Relaxed structures: Ba2As

In Ba2As, every As atom was replaced by P, Sb or Bi. Each began in the structure of Ba2As, and the atoms and the lattice relaxed within its symmetry.

Ba2As (I4/mmm), relaxed in LDA (VASP):
{"group": "I4/mmm", "cell": {"a": 4.82, "c": 17.704}, "sites": [["As", "4e", 0, 0, 0.368], ["Ba", "4c", 0, 0.5, 0], ["Ba", "4e", 0, 0, 0.1849]]}

Ba2As (I4/mmm), relaxed in rMS-RPBEl (VASP):
{"group": "I4/mmm", "cell": {"a": 5.098, "c": 18.081}, "sites": [["As", "4e", 0, 0, 0.3676], ["Ba", "4c", 0, 0.5, 0], ["Ba", "4e", 0, 0, 0.1839]]}

Ba2P (I4/mmm), unstable to distortion according to a learned potential, relaxed in LDA (VASP):
{"group": "I4/mmm", "cell": {"a": 4.732, "c": 17.314}, "sites": [["Ba", "4c", 0, 0.5, 0], ["Ba", "4e", 0, 0, 0.1867], ["P", "4e", 0, 0, 0.3687]]}

Ba2P (I4/mmm), unstable to distortion according to a learned potential, relaxed in rMS-RPBEl (VASP):
{"group": "I4/mmm", "cell": {"a": 5.002, "c": 17.662}, "sites": [["Ba", "4c", 0, 0.5, 0], ["Ba", "4e", 0, 0, 0.1855], ["P", "4e", 0, 0, 0.3681]]}

Ba2P (I4/mmm), unstable to distortion according to a learned potential, relaxed in HSE06 (our DFT code):
{"group": "I4/mmm", "cell": {"a": 4.957, "c": 17.566}, "sites": [["Ba", "4c", 0, 0.5, 0], ["Ba", "4e", 0, 0, 0.1853], ["P", "4e", 0, 0, 0.3681]]}

Ba2Sb (I4/mmm), relaxed in HSE06 (our DFT code):
{"group": "I4/mmm", "cell": {"a": 5.254, "c": 18.953}, "sites": [["Ba", "4c", 0, 0.5, 0], ["Ba", "4e", 0, 0, 0.1804], ["Sb", "4e", 0, 0, 0.3666]]}

Ba2Bi (I4/mmm), relaxed in PBEsol (our DFT code):
{"group": "I4/mmm", "cell": {"a": 5.2, "c": 19.029}, "sites": [["Ba", "4c", 0, 0.5, 0], ["Ba", "4e", 0, 0, 0.18], ["Bi", "4e", 0, 0, 0.3663]]}

Ba2P (I4/mmm), held on the lattice of Ba2As, relaxed in PBEsol (our DFT code):
{"group": "I4/mmm", "cell": {"a": 4.904, "c": 17.798}, "sites": [["Ba", "4c", 0, 0.5, 0], ["Ba", "4e", 0, 0, 0.1859], ["P", "4e", 0, 0, 0.3692]]}

Ba2P (I4/mmm), held on the lattice of Ba2As, relaxed in r2SCAN (our DFT code):
{"group": "I4/mmm", "cell": {"a": 5.028, "c": 18.018}, "sites": [["Ba", "4c", 0, 0.5, 0], ["Ba", "4e", 0, 0, 0.185], ["P", "4e", 0, 0, 0.3679]]}

Ba2P (I4/mmm), held on the lattice of Ba2As, relaxed in HSE06 (our DFT code):
{"group": "I4/mmm", "cell": {"a": 5.051, "c": 17.99}, "sites": [["Ba", "4c", 0, 0.5, 0], ["Ba", "4e", 0, 0, 0.1847], ["P", "4e", 0, 0, 0.368]]}
